Relaxed structures: TaMo4CN4

In TaMo4CN4, one C atom in 4 was replaced by O or P. All runs used one cell of 40 atoms, in which the atoms and the lattice relaxed.

TaMo4CN4 (P3m1), relaxed in r2SCAN+rVV10:
{"group": "P3m1", "cell": {"a": 2.887, "c": 14.149}, "sites": [["C", "1c", "2/3", "1/3", 0.6995], ["Mo", "1a", 0, 0, 0.202], ["Mo", "1a", 0, 0, 0.4001], ["Mo", "1a", 0, 0, 0.5999], ["Mo", "1a", 0, 0, 0.7976], ["N", "1c", "2/3", "1/3", 0.1009], ["N", "1c", "2/3", "1/3", 0.3004], ["N", "1c", "2/3", "1/3", 0.5007], ["N", "1c", "2/3", "1/3", 0.8988], ["Ta", "1a", 0, 0, 0.0001]]}

TaMo4CN4 (P3m1), relaxed in HSE06:
{"group": "P3m1", "cell": {"a": 2.876, "c": 14.059}, "sites": [["C", "1b", "1/3", "2/3", 0.3009], ["Mo", "1c", "2/3", "1/3", 0.2026], ["Mo", "1c", "2/3", "1/3", 0.4005], ["Mo", "1c", "2/3", "1/3", 0.6002], ["Mo", "1c", "2/3", "1/3", 0.7974], ["N", "1b", "1/3", "2/3", 0.1021], ["N", "1b", "1/3", "2/3", 0.4993], ["N", "1b", "1/3", "2/3", 0.6991], ["N", "1b", "1/3", "2/3", 0.8982], ["Ta", "1c", "2/3", "1/3", 0.9998]]}

O substituting for C in TaMo4CN4 (P3m1), 1 in 4, relaxed in r2SCAN:
{"group": "P3m1", "cell": {"a": 5.785, "c": 14.204}, "sites": [["C", "3d", 0.501, 0.0021, 0.301], ["Mo", "1c", "2/3", "1/3", 0.2017], ["Mo", "1c", "2/3", "1/3", 0.3993], ["Mo", "1c", "2/3", "1/3", 0.6008], ["Mo", "1c", "2/3", "1/3", 0.7976], ["Mo", "3d", 0.1657, 0.3313, 0.6003], ["Mo", "3d", 0.166, 0.3319, 0.798], ["Mo", "3d", 0.1709, 0.3419, 0.2015], ["Mo", "3d", 0.1722, 0.3444, 0.4016], ["N", "1a", 0, 0, 0.1008], ["N", "1a", 0, 0, 0.4941], ["N", "1a", 0, 0, 0.6991], ["N", "1a", 0, 0, 0.8991], ["N", "3d", 0.0004, 0.5002, 0.8991], ["N", "3d", 0.0009, 0.5005, 0.7011], ["N", "3d", 0.0026, 0.5013, 0.1001], ["N", "3d", 0.0032, 0.5016, 0.5029], ["O", "1a", 0, 0, 0.2927], ["Ta", "1c", "2/3", "1/3", 0.9992], ["Ta", "3d", 0.1666, 0.3332, 0.9995]]}

O substituting for C in TaMo4CN4 (P3m1), 1 in 4, relaxed in PBEsol:
{"group": "P3m1", "cell": {"a": 5.75, "c": 14.132}, "sites": [["C", "3d", 0.5006, 0.0011, 0.3009], ["Mo", "1c", "2/3", "1/3", 0.2018], ["Mo", "1c", "2/3", "1/3", 0.3999], ["Mo", "1c", "2/3", "1/3", 0.6006], ["Mo", "1c", "2/3", "1/3", 0.7975], ["Mo", "3d", 0.1658, 0.3316, 0.6003], ["Mo", "3d", 0.1663, 0.3326, 0.7979], ["Mo", "3d", 0.1701, 0.3402, 0.2014], ["Mo", "3d", 0.171, 0.342, 0.4019], ["N", "1a", 0, 0, 0.1012], ["N", "1a", 0, 0, 0.4948], ["N", "1a", 0, 0, 0.6995], ["N", "1a", 0, 0, 0.8987], ["N", "3d", 0.0002, 0.5001, 0.8989], ["N", "3d", 0.0007, 0.5003, 0.7008], ["N", "3d", 0.0027, 0.5014, 0.1007], ["N", "3d", 0.0034, 0.5017, 0.5021], ["O", "1a", 0, 0, 0.2934], ["Ta", "1c", "2/3", "1/3", 0.9994], ["Ta", "3d", 0.1667, 0.3333, 0.9995]]}

O substituting for C in TaMo4CN4 (P3m1), 1 in 4, relaxed in r2SCAN+rVV10:
{"group": "P3m1", "cell": {"a": 5.772, "c": 14.185}, "sites": [["C", "3d", 0.501, 0.002, 0.3009], ["Mo", "1c", "2/3", "1/3", 0.2017], ["Mo", "1c", "2/3", "1/3", 0.3994], ["Mo", "1c", "2/3", "1/3", 0.6008], ["Mo", "1c", "2/3", "1/3", 0.7976], ["Mo", "3d", 0.1658, 0.3317, 0.6002], ["Mo", "3d", 0.166, 0.332, 0.7981], ["Mo", "3d", 0.1708, 0.3415, 0.2015], ["Mo", "3d", 0.1719, 0.3438, 0.4016], ["N", "1a", 0, 0, 0.1009], ["N", "1a", 0, 0, 0.4945], ["N", "1a", 0, 0, 0.6992], ["N", "1a", 0, 0, 0.8991], ["N", "3d", 0.0004, 0.5002, 0.8991], ["N", "3d", 0.0009, 0.5004, 0.701], ["N", "3d", 0.0025, 0.5013, 0.1001], ["N", "3d", 0.0031, 0.5015, 0.5027], ["O", "1a", 0, 0, 0.2934], ["Ta", "1c", "2/3", "1/3", 0.9993], ["Ta", "3d", 0.1666, 0.3333, 0.9995]]}

O substituting for C in TaMo4CN4 (P3m1), 1 in 4, relaxed in HSE06:
{"group": "P3m1", "cell": {"a": 5.751, "c": 14.103}, "sites": [["C", "3d", 0.5017, 0.0034, 0.3017], ["Mo", "1c", "2/3", "1/3", 0.2013], ["Mo", "1c", "2/3", "1/3", 0.3992], ["Mo", "1c", "2/3", "1/3", 0.6008], ["Mo", "1c", "2/3", "1/3", 0.7971], ["Mo", "3d", 0.1654, 0.3308, 0.6004], ["Mo", "3d", 0.1655, 0.331, 0.7976], ["Mo", "3d", 0.1713, 0.3426, 0.202], ["Mo", "3d", 0.1733, 0.3465, 0.402], ["N", "1a", 0, 0, 0.101], ["N", "1a", 0, 0, 0.4933], ["N", "1a", 0, 0, 0.6991], ["N", "1a", 0, 0, 0.8988], ["N", "3d", 0.0007, 0.5003, 0.8978], ["N", "3d", 0.0014, 0.5007, 0.7007], ["N", "3d", 0.0022, 0.5011, 0.101], ["N", "3d", 0.0034, 0.5017, 0.5039], ["O", "1a", 0, 0, 0.2904], ["Ta", "1c", "2/3", "1/3", 0.9989], ["Ta", "3d", 0.1665, 0.3331, 0.9995]]}

P substituting for C in TaMo4CN4 (P3m1), 1 in 4, relaxed in r2SCAN:
{"group": "P3m1", "cell": {"a": 5.827, "c": 14.262}, "sites": [["C", "3d", 0.0019, 0.5009, 0.2999], ["Mo", "1c", "2/3", "1/3", 0.2011], ["Mo", "1c", "2/3", "1/3", 0.4012], ["Mo", "1c", "2/3", "1/3", 0.6021], ["Mo", "1c", "2/3", "1/3", 0.7978], ["Mo", "3d", 0.1669, 0.3337, 0.7978], ["Mo", "3d", 0.1669, 0.3337, 0.6019], ["Mo", "3d", 0.1744, 0.3489, 0.1979], ["Mo", "3d", 0.1751, 0.3501, 0.4049], ["N", "1a", 0, 0, 0.0963], ["N", "1a", 0, 0, 0.5081], ["N", "1a", 0, 0, 0.7021], ["N", "1a", 0, 0, 0.8975], ["N", "3d", 0, 0.5, 0.8974], ["N", "3d", 0.5, 0, 0.7007], ["N", "3d", 0.501, 0.002, 0.0968], ["N", "3d", 0.5021, 0.0043, 0.5032], ["P", "1a", 0, 0, 0.3014], ["Ta", "1c", "2/3", "1/3", 0.9978], ["Ta", "3d", 0.1662, 0.3325, 0.9977]]}

P substituting for C in TaMo4CN4 (P3m1), 1 in 4, relaxed in PBEsol:
{"group": "P3m1", "cell": {"a": 5.791, "c": 14.193}, "sites": [["C", "3d", 0.0019, 0.501, 0.3001], ["Mo", "1c", "2/3", "1/3", 0.201], ["Mo", "1c", "2/3", "1/3", 0.4014], ["Mo", "1c", "2/3", "1/3", 0.602], ["Mo", "1c", "2/3", "1/3", 0.7977], ["Mo", "3d", 0.1667, 0.3334, 0.7978], ["Mo", "3d", 0.1668, 0.3336, 0.6019], ["Mo", "3d", 0.1744, 0.3489, 0.1975], ["Mo", "3d", 0.1747, 0.3494, 0.4054], ["N", "1a", 0, 0, 0.0971], ["N", "1a", 0, 0, 0.5066], ["N", "1a", 0, 0, 0.7016], ["N", "1a", 0, 0, 0.8973], ["N", "3d", 0, 0.5, 0.8972], ["N", "3d", 0.0003, 0.5001, 0.7008], ["N", "3d", 0.5012, 0.0023, 0.0972], ["N", "3d", 0.5022, 0.0045, 0.5033], ["P", "1a", 0, 0, 0.3013], ["Ta", "1c", "2/3", "1/3", 0.9978], ["Ta", "3d", 0.1663, 0.3325, 0.9977]]}

P substituting for C in TaMo4CN4 (P3m1), 1 in 4, relaxed in r2SCAN+rVV10:
{"group": "P3m1", "cell": {"a": 5.814, "c": 14.245}, "sites": [["C", "3d", 0.0017, 0.5009, 0.3], ["Mo", "1c", "2/3", "1/3", 0.201], ["Mo", "1c", "2/3", "1/3", 0.4012], ["Mo", "1c", "2/3", "1/3", 0.6022], ["Mo", "1c", "2/3", "1/3", 0.7978], ["Mo", "3d", 0.1669, 0.3338, 0.7979], ["Mo", "3d", 0.1669, 0.3338, 0.6019], ["Mo", "3d", 0.1744, 0.3487, 0.1977], ["Mo", "3d", 0.1749, 0.3499, 0.4049], ["N", "1a", 0, 0, 0.0964], ["N", "1a", 0, 0, 0.5078], ["N", "1a", 0, 0, 0.7019], ["N", "1a", 0, 0, 0.8975], ["N", "3d", 0, 0.5, 0.8974], ["N", "3d", 0, 0.5, 0.7007], ["N", "3d", 0.501, 0.0021, 0.0968], ["N", "3d", 0.5022, 0.0044, 0.5033], ["P", "1a", 0, 0, 0.3013], ["Ta", "1c", "2/3", "1/3", 0.9978], ["Ta", "3d", 0.1663, 0.3325, 0.9977]]}

P substituting for C in TaMo4CN4 (P3m1), 1 in 4, relaxed in HSE06:
{"group": "P3m1", "cell": {"a": 5.791, "c": 14.162}, "sites": [["C", "3d", 0.002, 0.501, 0.3002], ["Mo", "1c", "2/3", "1/3", 0.2009], ["Mo", "1c", "2/3", "1/3", 0.4019], ["Mo", "1c", "2/3", "1/3", 0.6025], ["Mo", "1c", "2/3", "1/3", 0.7976], ["Mo", "3d", 0.1671, 0.3342, 0.7974], ["Mo", "3d", 0.1675, 0.335, 0.6019], ["Mo", "3d", 0.1745, 0.3489, 0.198], ["Mo", "3d", 0.1756, 0.3513, 0.4053], ["N", "1a", 0, 0, 0.0972], ["N", "1a", 0, 0, 0.5092], ["N", "1a", 0, 0, 0.702], ["N", "1a", 0, 0, 0.8965], ["N", "3d", 0.0002, 0.5001, 0.8964], ["N", "3d", 0.5003, 0.0007, 0.7], ["N", "3d", 0.5011, 0.0021, 0.0976], ["N", "3d", 0.5024, 0.0047, 0.503], ["P", "1a", 0, 0, 0.3019], ["Ta", "1c", "2/3", "1/3", 0.9977], ["Ta", "3d", 0.1662, 0.3325, 0.9977]]}
